Relaxed structures: Sc4GeS2

One point defect at a time was put into Sc4GeS2: Sc vacancy (next to 2 Ge, 3 S and 1 Sc); Ge vacancy; Sc-on-Ge antisite. The perfect cell has 28 atoms. Its lattice was held, and the atoms relaxed.

Sc4GeS2 (P21/m), relaxed in r2SCAN:
{"group": "P2_1/m", "cell": {"a": 3.734, "b": 12.18, "c": 6.264, "beta": 107.34}, "sites": [["Ge", "2e", 0.1083, 0.75, 0.2172], ["S", "4f", 0.3646, 0.5605, 0.7294], ["Sc", "2a", 0, 0, 0], ["Sc", "2e", 0.4455, 0.75, 0.8919], ["Sc", "4f", 0.2715, 0.123, 0.5427]]}

Sc4GeS2 (P21/m), relaxed in PBEsol:
{"group": "P2_1/m", "cell": {"a": 3.695, "b": 12.048, "c": 6.191, "beta": 107.37}, "sites": [["Ge", "2e", 0.1102, 0.25, 0.2195], ["S", "4f", 0.3649, 0.0612, 0.7296], ["Sc", "2a", 0, 0, 0], ["Sc", "2e", 0.4475, 0.25, 0.8938], ["Sc", "4f", 0.2707, 0.6218, 0.5418]]}

A neutral Sc vacancy (next to 2 Ge, 3 S and 1 Sc) in Sc4GeS2 (P21/m), 28-atom cell, relaxed in r2SCAN:
27
Lattice="-1.8668 5.9795 0 7.4672 0 0 -3.7336 0 -12.1796" pbc="T T T"
S -0.009 4.335 -11.465
S -3.732 4.341 -11.424
Sc -1.864 2.697 -10.668
Sc 1.859 2.7 -10.67
Sc -3.735 5.311 -9.113
Sc 0.004 5.313 -9.144
Ge 0.001 1.317 -9.019
Ge 3.736 1.309 -9.049
Sc 1.891 2.786 -7.551
Sc -1.879 2.791 -7.545
S 0.013 4.398 -6.785
S 3.734 4.384 -6.725
Sc -0.006 0.088 -6.314
Sc 3.752 0.097 -6.227
S -1.836 1.631 -5.324
S 1.862 1.637 -5.335
Sc 0.026 3.263 -4.548
Sc 1.759 0.603 -3.062
Sc 5.698 0.597 -3.057
Ge -1.865 4.63 -2.901
Ge 1.841 4.78 -2.901
Sc 3.708 3.256 -1.566
Sc 0.005 3.219 -1.483
S 1.87 1.599 -0.743
S 5.582 1.594 -0.738
Sc 1.85 5.893 -0.223
Sc -1.862 5.906 -0.15

A neutral Sc vacancy (next to 2 Ge, 3 S and 1 Sc) in Sc4GeS2 (P21/m), 28-atom cell, relaxed in PBEsol:
27
Lattice="-1.8477 5.9087 0 7.3909 0 0 -3.6955 0 -12.0476" pbc="T T T"
S -3.695 4.294 -11.294
S -0.008 4.286 -11.336
Sc -1.843 2.672 -10.58
Sc 1.84 2.679 -10.575
Ge 3.7 1.296 -8.981
Sc -3.692 5.25 -9.006
Sc 0.001 5.26 -9.05
Ge 0 1.303 -8.948
Sc -1.857 2.749 -7.461
Sc 1.873 2.746 -7.464
S 0.013 4.337 -6.738
S 3.7 4.31 -6.638
Sc -0.001 0.061 -6.183
Sc 3.716 0.067 -6.128
S -1.831 1.625 -5.266
S 1.867 1.627 -5.274
Sc 0.032 3.211 -4.535
Sc 1.743 0.6 -3.041
Sc 5.629 0.623 -3.023
Ge -1.87 4.555 -2.944
Ge 1.833 4.706 -2.9
Sc -0.001 3.185 -1.461
Sc 3.669 3.2 -1.521
S 1.843 1.581 -0.754
S 5.527 1.585 -0.737
Sc 1.831 5.848 -0.146
Sc -1.846 5.865 -0.078

A neutral Ge vacancy in Sc4GeS2 (P21/m), 28-atom cell, relaxed in r2SCAN:
27
Lattice="-1.8668 5.9795 0 7.4672 0 0 -3.7336 0 -12.1796" pbc="T T T"
Sc 0.01 0.001 -12.151
S -3.725 4.367 -11.409
S -0.013 4.367 -11.393
Sc -1.876 2.723 -10.705
Sc 1.871 2.765 -10.696
Ge 0.003 1.263 -9.135
Sc -3.964 5.466 -9.135
Sc 0.261 5.507 -9.135
Sc -1.876 2.723 -7.565
Sc 1.871 2.765 -7.574
S -0.013 4.367 -6.876
S 3.742 4.367 -6.861
Sc 0.01 0.001 -6.119
Sc 1.854 5.872 -5.866
S -1.865 1.601 -5.357
S 1.862 1.609 -5.352
Sc -0.007 3.237 -4.626
Sc 3.739 3.239 -4.612
Ge 1.867 4.658 -3.073
Sc 1.866 0.644 -3.044
Sc 5.6 0.644 -3.046
Ge -1.866 4.658 -3.017
Sc 0.006 3.239 -1.478
Sc 3.727 3.237 -1.464
S 1.869 1.601 -0.733
S 5.595 1.609 -0.738
Sc -1.88 5.872 -0.224

A neutral Ge vacancy in Sc4GeS2 (P21/m), 28-atom cell, relaxed in PBEsol:
27
Lattice="-1.8477 5.9087 0 7.3909 0 0 -3.6955 0 -12.0476" pbc="T T T"
S -3.694 4.324 -11.266
S -0.005 4.321 -11.26
Sc -1.851 2.704 -10.594
Sc 1.851 2.728 -10.586
Ge 0.003 1.257 -9.036
Sc -3.924 5.43 -9.036
Sc 0.248 5.451 -9.036
Sc -1.851 2.704 -7.477
Sc 1.851 2.728 -7.486
S -0.005 4.321 -6.811
S 3.696 4.324 -6.806
Sc -1.839 5.897 -6.02
Sc 1.835 5.798 -5.779
S -1.848 1.581 -5.3
S 1.845 1.59 -5.29
Sc -0.008 3.192 -4.593
Sc 3.703 3.197 -4.584
Sc 1.847 0.631 -3.008
Sc 5.543 0.631 -3.015
Ge -1.847 4.589 -2.996
Ge 1.849 4.589 -3.028
Sc 0.007 3.197 -1.44
Sc 3.687 3.192 -1.431
S 1.847 1.581 -0.724
S 5.54 1.59 -0.734
Sc -1.86 5.798 -0.245
Sc 1.856 5.897 -0.004

A neutral Sc-on-Ge antisite in Sc4GeS2 (P21/m), 28-atom cell, relaxed in r2SCAN:
28
Lattice="-1.8668 5.9795 0 7.4672 0 0 -3.7336 0 -12.1796" pbc="T T T"
Sc -0.027 0.08 -11.999
S -3.729 4.354 -11.54
S -0.009 4.408 -11.523
Sc -1.815 2.825 -10.798
Sc 1.824 2.835 -10.741
Sc 3.821 1.197 -9.135
Ge -0.065 1.318 -9.135
Sc -3.54 4.995 -9.135
Sc -0.183 5.184 -9.135
Sc -1.815 2.825 -7.472
Sc 1.824 2.835 -7.528
S -0.009 4.408 -6.747
S 3.739 4.354 -6.729
Sc -0.027 0.08 -6.27
Sc 1.88 5.974 -6.043
S -1.849 1.615 -5.292
S 1.846 1.625 -5.33
Sc -0.016 3.238 -4.565
Sc 3.75 3.232 -4.553
Sc 1.864 0.638 -3.062
Ge 1.865 4.685 -3.111
Sc 5.597 0.638 -3.027
Ge -1.868 4.685 -2.979
Sc 0.017 3.232 -1.537
Sc 3.717 3.238 -1.525
S 1.885 1.615 -0.798
S 5.579 1.625 -0.76
Sc -1.854 5.974 -0.047

A neutral Sc-on-Ge antisite in Sc4GeS2 (P21/m), 28-atom cell, relaxed in PBEsol:
28
Lattice="-1.8477 5.9087 0 7.3909 0 0 -3.6955 0 -12.0476" pbc="T T T"
Sc -0.021 0.044 -11.992
S -3.691 4.31 -11.395
S -0.009 4.364 -11.39
Sc -1.795 2.793 -10.685
Sc 1.801 2.817 -10.637
Sc 3.754 1.172 -9.036
Ge -0.04 1.317 -9.036
Sc -3.485 4.975 -9.036
Sc -0.198 5.112 -9.036
Sc -1.795 2.793 -7.387
Sc 1.801 2.817 -7.434
S 3.7 4.31 -6.676
S -0.009 4.364 -6.681
Sc -0.021 0.044 -6.079
Sc 1.86 5.885 -5.91
S 1.834 1.614 -5.27
S -1.836 1.6 -5.234
Sc -0.016 3.196 -4.531
Sc 3.711 3.194 -4.523
Ge 1.846 4.624 -3.057
Sc 1.844 0.631 -3.029
Sc 5.54 0.631 -2.995
Ge -1.85 4.624 -2.967
Sc 0.015 3.194 -1.5
Sc 3.68 3.196 -1.493
S 1.86 1.6 -0.79
S 5.529 1.614 -0.753
Sc -1.836 5.885 -0.114
